Relaxed structures: Pt3Ag

The amount of Li in Pt3Ag was varied, by putting it in place of one Pt atom in cells of 32, 16 and 8 atoms. In each cell the atoms and the lattice relaxed.

Pt3Ag (Pm-3m), relaxed in r2SCAN+D3(BJ) (our DFT code):
{"group": "Pm-3m", "cell": {"a": 3.946}, "sites": [["Ag", "1a", 0, 0, 0], ["Pt", "3c", 0, 0.5, 0.5]]}

Pt3Ag (Pm-3m), relaxed in r2SCAN-L (VASP):
{"group": "Pm-3m", "cell": {"a": 4.001}, "sites": [["Ag", "1a", 0, 0, 0], ["Pt", "3c", 0, 0.5, 0.5]]}

Li substituting for Pt in Pt3Ag (Pm-3m), 4.17% Li, relaxed in r2SCAN (our DFT code):
{"group": "P4/mmm", "cell": {"a": 7.894, "c": 7.985}, "sites": [["Ag", "4j", 0.2438, 0.2438, 0], ["Ag", "4k", 0.2516, 0.2516, 0.5], ["Li", "1a", 0, 0, 0], ["Pt", "1b", 0, 0, 0.5], ["Pt", "1c", 0.5, 0.5, 0], ["Pt", "1d", 0.5, 0.5, 0.5], ["Pt", "2e", 0, 0.5, 0.5], ["Pt", "2f", 0, 0.5, 0], ["Pt", "8s", 0, 0.2472, 0.2522], ["Pt", "8t", 0.2491, 0.5, 0.2474]]}

Li substituting for Pt in Pt3Ag (Pm-3m), 4.17% Li, relaxed in PBEsol (our DFT code):
{"group": "P4/mmm", "cell": {"a": 7.841, "c": 7.918}, "sites": [["Ag", "4j", 0.2437, 0.2437, 0], ["Ag", "4k", 0.2516, 0.2516, 0.5], ["Li", "1a", 0, 0, 0], ["Pt", "1b", 0, 0, 0.5], ["Pt", "1c", 0.5, 0.5, 0], ["Pt", "1d", 0.5, 0.5, 0.5], ["Pt", "2e", 0, 0.5, 0.5], ["Pt", "2f", 0, 0.5, 0], ["Pt", "8s", 0, 0.248, 0.2524], ["Pt", "8t", 0.2495, 0.5, 0.2473]]}

Li substituting for Pt in Pt3Ag (Pm-3m), 4.17% Li, relaxed in HSE06 (our DFT code):
{"group": "P4/mmm", "cell": {"a": 7.878, "c": 7.978}, "sites": [["Ag", "4j", 0.245, 0.245, 0], ["Ag", "4k", 0.2511, 0.2511, 0.5], ["Li", "1a", 0, 0, 0], ["Pt", "1b", 0, 0, 0.5], ["Pt", "1c", 0.5, 0.5, 0], ["Pt", "1d", 0.5, 0.5, 0.5], ["Pt", "2e", 0, 0.5, 0.5], ["Pt", "2f", 0, 0.5, 0], ["Pt", "8s", 0, 0.2454, 0.251], ["Pt", "8t", 0.2474, 0.5, 0.2484]]}

Li substituting for Pt in Pt3Ag (Pm-3m), 8.33% Li, relaxed in r2SCAN (our DFT code):
{"group": "I4/mmm", "cell": {"a": 7.85, "c": 8.049}, "sites": [["Ag", "8h", 0.24, 0.24, 0.5], ["Li", "2b", 0, 0, 0.5], ["Pt", "2a", 0, 0, 0], ["Pt", "4c", 0, 0.5, 0], ["Pt", "16n", 0, 0.2484, 0.2432]]}

Li substituting for Pt in Pt3Ag (Pm-3m), 8.33% Li, relaxed in PBEsol (our DFT code):
{"group": "I4/mmm", "cell": {"a": 7.8, "c": 7.975}, "sites": [["Ag", "8h", 0.2405, 0.2405, 0.5], ["Li", "2b", 0, 0, 0.5], ["Pt", "2a", 0, 0, 0], ["Pt", "4c", 0, 0.5, 0], ["Pt", "16n", 0, 0.2487, 0.2434]]}

Li substituting for Pt in Pt3Ag (Pm-3m), 8.33% Li, relaxed in HSE06 (our DFT code):
{"group": "I4/mmm", "cell": {"a": 7.828, "c": 8.061}, "sites": [["Ag", "8h", 0.2402, 0.2402, 0.5], ["Li", "2b", 0, 0, 0.5], ["Pt", "2a", 0, 0, 0], ["Pt", "4c", 0, 0.5, 0], ["Pt", "16n", 0, 0.2485, 0.2433]]}

Li substituting for Pt in Pt3Ag (Pm-3m), 16.7% Li, relaxed in r2SCAN (our DFT code):
{"group": "I4/mmm", "cell": {"a": 5.524, "c": 8.03}, "sites": [["Ag", "4c", 0, 0.5, 0], ["Li", "2b", 0, 0, 0.5], ["Pt", "2a", 0, 0, 0], ["Pt", "8f", 0.25, 0.25, 0.25]]}

Li substituting for Pt in Pt3Ag (Pm-3m), 16.7% Li, relaxed in PBEsol (our DFT code):
{"group": "I4/mmm", "cell": {"a": 5.489, "c": 7.958}, "sites": [["Ag", "4c", 0, 0.5, 0], ["Li", "2b", 0, 0, 0.5], ["Pt", "2a", 0, 0, 0], ["Pt", "8f", 0.25, 0.25, 0.25]]}

Li substituting for Pt in Pt3Ag (Pm-3m), 16.7% Li, relaxed in r2SCAN+D3(BJ) (our DFT code):
{"group": "I4/mmm", "cell": {"a": 5.496, "c": 7.973}, "sites": [["Ag", "4c", 0, 0.5, 0], ["Li", "2b", 0, 0, 0.5], ["Pt", "2a", 0, 0, 0], ["Pt", "8f", 0.25, 0.25, 0.25]]}

Li substituting for Pt in Pt3Ag (Pm-3m), 16.7% Li, relaxed in r2SCAN-L (VASP):
{"group": "I4/mmm", "cell": {"a": 5.569, "c": 8.101}, "sites": [["Ag", "4c", 0, 0.5, 0], ["Li", "2b", 0, 0, 0.5], ["Pt", "2a", 0, 0, 0], ["Pt", "8f", 0.25, 0.25, 0.25]]}

Li substituting for Pt in Pt3Ag (Pm-3m), 16.7% Li, relaxed in HSE06 (our DFT code):
{"group": "I4/mmm", "cell": {"a": 5.509, "c": 8.054}, "sites": [["Ag", "4c", 0, 0.5, 0], ["Li", "2b", 0, 0, 0.5], ["Pt", "2a", 0, 0, 0], ["Pt", "8f", 0.25, 0.25, 0.25]]}

Li substituting for Pt in Pt3Ag (Pm-3m), 16.7% Li, relaxed in LDA (SIESTA):
{"group": "I4/mmm", "cell": {"a": 5.44, "c": 7.915}, "sites": [["Ag", "4c", 0, 0.5, 0], ["Li", "2b", 0, 0, 0.5], ["Pt", "2a", 0, 0, 0], ["Pt", "8f", 0.25, 0.25, 0.25]]}
